Relaxed structures: MnCoGe

One point defect at a time was put into MnCoGe: Co vacancy; Ge vacancy (next to 6 Co and 3 Mn); Ge vacancy (next to 3 Co and 6 Mn). The perfect cell has 27 atoms. Its lattice was held, and the atoms relaxed.

MnCoGe (P31m), spin-polarized, relaxed in PBEsol:
{"group": "P31m", "cell": {"a": 6.089, "c": 3.494}, "sites": [["Co", "3c", 0, 0.2493, 0.4998], ["Ge", "1a", 0, 0, 0.9998], ["Ge", "2b", "1/3", "2/3", 0.5001], ["Mn", "3c", 0, 0.5852, 0.0002]]}

MnCoGe (P31m), spin-polarized, relaxed in r2SCAN (doubtful: it relaxed to a cell whose proportions differ from the given one's by over 8%):
{"group": "P31m", "cell": {"a": 6.485, "c": 3.247}, "sites": [["Co", "3c", 0, 0.2608, 0.5011], ["Ge", "1a", 0, 0, 0.0011], ["Ge", "2b", "1/3", "2/3", 0.4988], ["Mn", "3c", 0, 0.6, 0.9993]]}

A neutral Co vacancy in MnCoGe (P31m), 27-atom cell, spin-polarized, relaxed in PBEsol:
26
Lattice="6.0889 0 3.4939 -3.0444 5.2731 3.4939 -3.0444 -5.2731 3.4939" pbc="T T T"
Co -1.529 0 1.968
Ge 0.287 0 3.417
Ge 5.587 0 3.363
Mn -1.157 -2.13 3.497
Mn 2.758 0 3.48
Mn -1.157 2.13 3.497
Co -2.25 -3.987 4.955
Co -2.25 3.987 4.955
Ge 0.136 -3.601 5.14
Co -1.464 0 5.097
Ge 0.136 3.601 5.14
Ge -3.005 -1.763 5.223
Ge -3.005 1.763 5.223
Ge 2.998 -1.753 5.349
Co 0.722 -1.303 5.328
Co 0.722 1.303 5.328
Ge 2.998 1.753 5.349
Mn -1.193 -2.324 6.872
Mn -3.637 0 6.925
Mn -1.193 2.324 6.872
Mn 1.657 -2.995 7.086
Mn 2.377 0 7.078
Mn 1.657 2.995 7.086
Ge -0.189 0 7.156
Co 0.754 -1.318 8.934
Co 0.754 1.318 8.934

A neutral Co vacancy in MnCoGe (P31m), 27-atom cell, spin-polarized, relaxed in r2SCAN (doubtful: it relaxed to a cell whose proportions differ from the given one's by over 8%):
26
Lattice="6.4847 0 3.2468 -3.2423 5.6159 3.2468 -3.2423 -5.6159 3.2468" pbc="T T T"
Ge 0.052 0 3.24
Mn -1.262 -2.226 3.253
Mn 2.63 0 3.251
Mn -1.262 2.226 3.253
Co -2.396 -4.172 4.795
Co -1.659 0 4.829
Co -2.396 4.172 4.795
Ge 0.041 -3.786 4.853
Ge -3.217 -1.859 4.869
Ge 3.251 -1.872 4.891
Co 0.838 -1.439 4.942
Co 4.813 0 4.906
Co 0.838 1.439 4.942
Ge -3.217 1.859 4.869
Ge 3.251 1.872 4.891
Ge 0.041 3.786 4.853
Mn 1.934 -3.355 6.511
Mn -1.292 -2.281 6.47
Mn -3.954 0 6.478
Mn 2.528 0 6.504
Mn -1.292 2.281 6.47
Mn 1.934 3.355 6.511
Ge -0.17 0 6.629
Co 0.875 -1.475 8.119
Co 0.875 1.475 8.119
Ge -0.166 0 9.611

A neutral Ge vacancy (next to 6 Co and 3 Mn) in MnCoGe (P31m), 27-atom cell, spin-polarized, relaxed in PBEsol:
{"group": "R3m", "cell": {"a": 10.546, "c": 10.482}, "sites": [["Co", "9b", 0.0784, 0.1569, 0.8677], ["Co", "9b", 0.0785, 0.157, 0.1343], ["Co", "9b", 0.0808, 0.1617, 0.5002], ["Ge", "3a", 0, 0, 0.3204], ["Ge", "3a", 0, 0, 0.6811], ["Ge", "18c", 0.0003, 0.3335, 0.4995], ["Mn", "9b", 0.1951, 0.3903, 0.3325], ["Mn", "9b", 0.1963, 0.3927, 0.9977], ["Mn", "9b", 0.198, 0.3959, 0.668]]}

A neutral Ge vacancy (next to 6 Co and 3 Mn) in MnCoGe (P31m), 27-atom cell, spin-polarized, relaxed in r2SCAN (doubtful: it relaxed to a cell whose proportions differ from the given one's by over 8%):
{"group": "R3m", "cell": {"a": 11.232, "c": 9.74}, "sites": [["Co", "9b", 0.0854, 0.1707, 0.8434], ["Co", "9b", 0.0861, 0.1722, 0.4965], ["Co", "9b", 0.087, 0.1739, 0.1604], ["Ge", "3a", 0, 0, 0.3249], ["Ge", "3a", 0, 0, 0.6725], ["Ge", "18c", 0.0018, 0.335, 0.5], ["Mn", "9b", 0.1993, 0.3986, 0.9991], ["Mn", "9b", 0.2018, 0.4037, 0.3336], ["Mn", "9b", 0.2139, 0.4278, 0.6678]]}

A neutral Ge vacancy (next to 3 Co and 6 Mn) in MnCoGe (P31m), 27-atom cell, spin-polarized, relaxed in PBEsol:
{"group": "R3", "cell": {"a": 10.546, "c": 10.482}, "sites": [["Co", "9b", 0.0635, 0.8523, 0.5029], ["Co", "9b", 0.0796, 0.5789, 0.8116], ["Co", "9b", 0.081, 0.8288, 0.8491], ["Ge", "3a", 0, 0, 0.1594], ["Ge", "3a", 0, 0, 0.8481], ["Ge", "9b", 0.0034, 0.3419, 0.1663], ["Ge", "9b", 0.0259, 0.689, 0.333], ["Mn", "9b", 0.1741, 0.0387, 0.667], ["Mn", "9b", 0.1869, 0.051, 0.33], ["Mn", "9b", 0.194, 0.4561, 0.6709]]}

A neutral Ge vacancy (next to 3 Co and 6 Mn) in MnCoGe (P31m), 27-atom cell, spin-polarized, relaxed in r2SCAN (doubtful: it relaxed to a cell whose proportions differ from the given one's by over 8%):
{"group": "R3", "cell": {"a": 11.232, "c": 9.74}, "sites": [["Co", "9b", 0.0836, 0.5768, 0.1679], ["Co", "9b", 0.0864, 0.5781, 0.8324], ["Co", "9b", 0.0869, 0.5789, 0.4986], ["Ge", "3a", 0, 0, 0.1715], ["Ge", "3a", 0, 0, 0.8287], ["Ge", "9b", 0.0001, 0.6684, 0.333], ["Ge", "9b", 0.0001, 0.3367, 0.5002], ["Mn", "9b", 0.1823, 0.0635, 0.3533], ["Mn", "9b", 0.1839, 0.0638, 0.6482], ["Mn", "9b", 0.1988, 0.0696, 0.9996]]}
